Crystal record: SbGa4PAs4 (Cm)

SbGa4PAs4 was derived from InGa4PAs4 (Cm; itself made from GaAs by substitution) by replacing In by Sb.

Method
We optimised the atoms and lattice with plane-wave PBE in VASP, keeping the symmetry. We then ran the hybrid HSE06@PBE (GPAW) on the result. For comparison we relaxed it with the machine-learned potential SevenNet-l3i5+D3(BJ).

Computing times, on virtual CPUs of a shared server
Method | k-points | One run
PBE (VASP) | 6×6×6 | not given
rSCAN (VASP) | 6×6×6 | not given
HSE06@PBE (GPAW) | 4×4×4 | 8.5 min on 6 CPUs
SevenNet-l3i5+D3(BJ) | n/a | under 1 s on 1 CPU
One run is the wall time to compute the 10-atom cell from scratch, at fixed geometry with those k-points, plus any analysis of its bands, orbitals and charges, which differs between methods.

A machine-learned potential finds that this structure, once disturbed, distorts and gains at least 11 meV per atom. The HSE06@PBE k-mesh misses a band edge, which was reached by a step of 0.19 eV along the PBE bands. The formation energy's elemental references include orthorhombic P.

Structure
The crystal is monoclinic (Cm). Its primitive cell in extended XYZ format, in Å:
10
Lattice="0 -4.0658 0 -6.6096 2.0329 0.1517 -1.6014 2.0329 -9.2583" pbc="T T T"
P -2.368 0 -0.303
Ga -6.56 2.033 -0.115
Ga -3.013 -2.033 -1.462
Ga -5.873 0 -3.627
Ga -5.218 2.033 -7.478
As -1.793 -2.033 -3.665
As -4.847 0 -5.981
As -7.609 2.033 -8.102
As -5.346 2.033 -2.309
Sb -2.184 0 -5.432

Sb has 4 As at 2.72 to 3.06 Å.

Properties
Property | PBE | HSE06@PBE | SevenNet-l3i5+D3(BJ)
Band gap (eV) | 0.27 | 0.61 | n/a
Formation energy (eV/atom) | −0.164 | n/a | −0.174
Volume per atom (Å³) | 24.98 | n/a | 23.67

Stability
At 0 K, SevenNet-l3i5+D3(BJ) finds it unstable, with imaginary vibration at the zone centre (down to 27i cm⁻¹).